Relaxed structures: Al4C3

A uniaxial stress strained Al4C3 along [1-100]. Positive strain is tensile. The atoms and the rest of the lattice relaxed, so that the only stress is the imposed one.

Al4C3 (R-3m), -1.2% uniaxial strain along [1-100], relaxed in PBE (VASP):
{"group": "C2/m", "cell": {"a": 5.739, "b": 3.368, "c": 8.595, "beta": 102.76}, "sites": [["Al", "4i", 0.1315, 0.5, 0.8897], ["Al", "4i", 0.2077, 0, 0.6196], ["C", "2d", 0, 0.5, 0.5], ["C", "4i", 0.2175, 0.5, 0.1505]]}

Al4C3 (R-3m), +1.2% uniaxial strain along [1-100], relaxed in PBE (VASP):
{"group": "C2/m", "cell": {"a": 5.879, "b": 3.34, "c": 8.594, "beta": 103.3}, "sites": [["Al", "4i", 0.1284, 0.5, 0.8897], ["Al", "4i", 0.205, 0, 0.6196], ["C", "2d", 0, 0.5, 0.5], ["C", "4i", 0.2162, 0.5, 0.15]]}

Al4C3 (R-3m), +2.4% uniaxial strain along [1-100], relaxed in PBE (VASP):
{"group": "C2/m", "cell": {"a": 5.948, "b": 3.328, "c": 8.595, "beta": 103.61}, "sites": [["Al", "4i", 0.1269, 0.5, 0.8898], ["Al", "4i", 0.2031, 0, 0.6196], ["C", "2d", 0, 0.5, 0.5], ["C", "4i", 0.2157, 0.5, 0.1497]]}

Al4C3 (R-3m), +2.4% uniaxial strain along [1-100], other dimensions held, relaxed in PBE (VASP):
{"group": "C2/m", "cell": {"a": 5.948, "b": 3.354, "c": 8.605, "beta": 103.32}, "sites": [["Al", "4i", 0.128, 0.5, 0.8898], ["Al", "4i", 0.2039, 0, 0.6196], ["C", "2d", 0, 0.5, 0.5], ["C", "4i", 0.2155, 0.5, 0.1496]]}
